Relaxed structures: K2O

Films of K2O with (110) faces were cut to different thicknesses. Each has the bulk's composition, and bare surfaces. The in-plane lattice was held at the bulk's, and all atoms relaxed.

K2O (Fm-3m), relaxed in r2SCAN+D3(BJ)-ATM:
{"group": "Fm-3m", "cell": {"a": 6.324}, "sites": [["K", "8c", 0.25, 0.25, 0.25], ["O", "4a", 0, 0, 0]]}

The (110) surface of K2O (Fm-3m), 4.5 Å film, relaxed in r2SCAN:
6
Lattice="4.5 0 0 0 6.3639 0 0 0 15.2398" pbc="T T F"
K 0 1.71 6.436
K 0 4.653 6.436
O 2.25 3.182 6.899
O 0 0 8.341
K 2.25 1.471 8.804
K 2.25 4.892 8.804

The (110) surface of K2O (Fm-3m), 4.5 Å film, relaxed in PBEsol:
6
Lattice="4.4796 0 0 0 6.3351 0 0 0 15.2398" pbc="T T F"
K 0 1.704 6.444
K 0 4.631 6.444
O 2.24 3.168 6.919
O 0 0 8.321
K 2.24 1.464 8.796
K 2.24 4.871 8.796

The (110) surface of K2O (Fm-3m), 4.5 Å film, relaxed in r2SCAN+D3(BJ)-ATM:
6
Lattice="4.4718 0 0 0 6.3241 0 0 0 15.2398" pbc="T T F"
K 0 1.692 6.429
K 0 4.632 6.429
O 2.236 3.162 6.888
O 0 0 8.352
K 2.236 1.47 8.811
K 2.236 4.854 8.811

The (110) surface of K2O (Fm-3m), 6.7 Å film, relaxed in r2SCAN:
9
Lattice="4.5 0 0 0 6.3639 0 0 0 17.4796" pbc="T T F"
K 0 1.69 6.463
K 0 4.674 6.463
O 2.25 3.182 6.673
O 0 0 8.74
K 2.25 1.555 8.74
K 2.25 4.809 8.74
O 2.25 3.182 10.806
K 0 1.69 11.016
K 0 4.674 11.016

The (110) surface of K2O (Fm-3m), 6.7 Å film, relaxed in PBEsol:
9
Lattice="4.4796 0 0 0 6.3351 0 0 0 17.4796" pbc="T T F"
K 0 1.683 6.471
K 0 4.652 6.471
O 2.24 3.168 6.687
O 0 0 8.74
K 2.24 1.549 8.74
K 2.24 4.786 8.74
O 2.24 3.168 10.792
K 0 1.683 11.008
K 0 4.652 11.008

The (110) surface of K2O (Fm-3m), 6.7 Å film, relaxed in r2SCAN+D3(BJ)-ATM:
9
Lattice="4.4718 0 0 0 6.3241 0 0 0 17.4796" pbc="T T F"
K 0 1.672 6.46
K 0 4.652 6.46
O 2.236 3.162 6.667
O 0 0 8.74
K 2.236 1.548 8.74
K 2.236 4.776 8.74
O 2.236 3.162 10.813
K 0 1.672 11.02
K 0 4.652 11.02

The (110) surface of K2O (Fm-3m), 9.0 Å film, relaxed in r2SCAN:
12
Lattice="4.5 0 0 0 6.3639 0 0 0 19.7194" pbc="T T F"
K 0 1.687 6.447
K 0 4.677 6.447
O 2.25 3.182 6.758
O 0 0 8.56
K 2.25 1.559 8.778
K 2.25 4.805 8.778
K 0 1.623 10.942
K 0 4.741 10.942
O 2.25 3.182 11.159
O 0 0 12.962
K 2.25 1.495 13.272
K 2.25 4.869 13.272

The (110) surface of K2O (Fm-3m), 9.0 Å film, relaxed in PBEsol:
12
Lattice="4.4796 0 0 0 6.3351 0 0 0 19.7194" pbc="T T F"
K 0 1.68 6.46
K 0 4.655 6.46
O 2.24 3.168 6.778
O 0 0 8.554
K 2.24 1.552 8.776
K 2.24 4.783 8.776
K 0 1.616 10.944
K 0 4.719 10.944
O 2.24 3.168 11.166
O 0 0 12.941
K 2.24 1.488 13.259
K 2.24 4.847 13.259

The (110) surface of K2O (Fm-3m), 9.0 Å film, relaxed in r2SCAN+D3(BJ)-ATM:
12
Lattice="4.4718 0 0 0 6.3241 0 0 0 19.7194" pbc="T T F"
K 0 1.67 6.449
K 0 4.654 6.449
O 2.236 3.162 6.755
O 0 0 8.568
K 2.236 1.553 8.782
K 2.236 4.771 8.782
K 0 1.609 10.937
K 0 4.715 10.937
O 2.236 3.162 11.151
O 0 0 12.965
K 2.236 1.492 13.271
K 2.236 4.832 13.271

The (110) surface of K2O (Fm-3m), 11.2 Å film, relaxed in r2SCAN:
15
Lattice="4.5 0 0 0 6.3639 0 0 0 21.9592" pbc="T T F"
K 0 1.686 6.445
K 0 4.678 6.445
O 2.25 3.182 6.705
O 0 0 8.631
K 2.25 1.569 8.751
K 2.25 4.794 8.751
K 0 1.601 10.98
O 2.25 3.182 10.98
K 0 4.763 10.98
K 2.25 1.569 13.208
K 2.25 4.794 13.208
O 0 0 13.328
O 2.25 3.182 15.254
K 0 1.686 15.514
K 0 4.678 15.514

The (110) surface of K2O (Fm-3m), 11.2 Å film, relaxed in PBEsol:
15
Lattice="4.4796 0 0 0 6.3351 0 0 0 21.9592" pbc="T T F"
K 0 1.679 6.465
K 0 4.656 6.465
O 2.24 3.168 6.73
O 0 0 8.634
K 2.24 1.563 8.757
K 2.24 4.772 8.757
K 0 1.595 10.98
O 2.24 3.168 10.98
K 0 4.74 10.98
K 2.24 1.563 13.202
K 2.24 4.772 13.202
O 0 0 13.325
O 2.24 3.168 15.229
K 0 1.679 15.495
K 0 4.656 15.495

The (110) surface of K2O (Fm-3m), 11.2 Å film, relaxed in r2SCAN+D3(BJ)-ATM:
15
Lattice="4.4718 0 0 0 6.3241 0 0 0 21.9592" pbc="T T F"
K 0 1.669 6.454
K 0 4.655 6.454
O 2.236 3.162 6.71
O 0 0 8.643
K 2.236 1.561 8.761
K 2.236 4.763 8.761
K 0 1.588 10.98
O 2.236 3.162 10.98
K 0 4.736 10.98
K 2.236 1.561 13.198
K 2.236 4.763 13.198
O 0 0 13.316
O 2.236 3.162 15.25
K 0 1.669 15.506
K 0 4.655 15.506
